Computed properties of KLiTlAs (R3m)

This crystal was built from KLiTlSb (R3m) by replacing Sb by As.

Method
PBEsol: plane-wave DFT (VASP), gave the structure
HSE06: hybrid DFT (VASP), relaxed for itself
PET-OMAD-S: machine-learned potential, relaxed for itself
MVS: meta-GGA DFT (VASP), at the PBEsol geometry

Computing times, on virtual CPUs of a shared Intel Xeon server
Method | k-points | One run
PBEsol (VASP) | 8×8×8 | 59 s on 1 CPU
MVS (VASP) | 8×8×8 | 2.1 min on 1 CPU
HSE06 (VASP) | 4×4×4 | 2 min on 8 CPUs
PET-OMAD-S | n/a | under 1 s on 1 CPU
One run is the wall time to compute the 4-atom cell from scratch, at fixed geometry with those k-points, plus any analysis of its bands, orbitals and charges, which differs between methods. Semilocal runs correct the energies, forces and stresses of HSE06 (VASP) for a coarse k-mesh, and a single run's time leaves them out.

Spin-orbit coupling is left out of the properties listed below, though the crystal holds Tl. MVS is the meta-GGA “made very simple”, a forerunner of SCAN. The HSE06 k-mesh is coarse, which can put its gap about 0.1 eV off.

Structure
data_KLiTlAs
_symmetry_space_group_name_H-M 'R3m'
_symmetry_Int_Tables_number 160
_cell_length_a 4.379
_cell_length_b 4.379
_cell_length_c 19.99
_cell_angle_alpha 90
_cell_angle_beta 90
_cell_angle_gamma 120
loop_
_atom_site_label
_atom_site_fract_x
_atom_site_fract_y
_atom_site_fract_z
Li1 0 0 0.7915
K1 0 0 0.0034
As1 0 0 0.4541
Tl1 0 0 0.2041

Properties
Property | PBEsol | HSE06 | PET-OMAD-S | MVS
Band gap (eV) | 0.55 | 1.07 | n/a | 1.17
Formation energy (eV/atom) | −0.396 | −0.467 | −0.396 | n/a
Volume per atom (Å³) | 27.66 | 28.71 | 27.41 | n/a
Bulk modulus (GPa) | 21 | n/a | 21 | n/a
Harmonic-mean electron mass (m_e) | 0.297 | n/a | n/a | 0.360
Harmonic-mean hole mass (m_e) | 0.47 | 0.50 | n/a | 0.55
Shear modulus (GPa) | 12 | n/a | 12 | n/a
Debye temperature from elasticity (K) | 169 | n/a | 172 | n/a
Highest TO phonon at Γ (cm⁻¹) | 391 | n/a | 380 | n/a

In PBEsol the gap is indirect; the valence edge is mainly As p. The hybrid CAM-B3LYP in the program VASP has no result, as it failed a test of convergence.

Stability
At 0 K, PBEsol finds no imaginary vibration at the zone centre.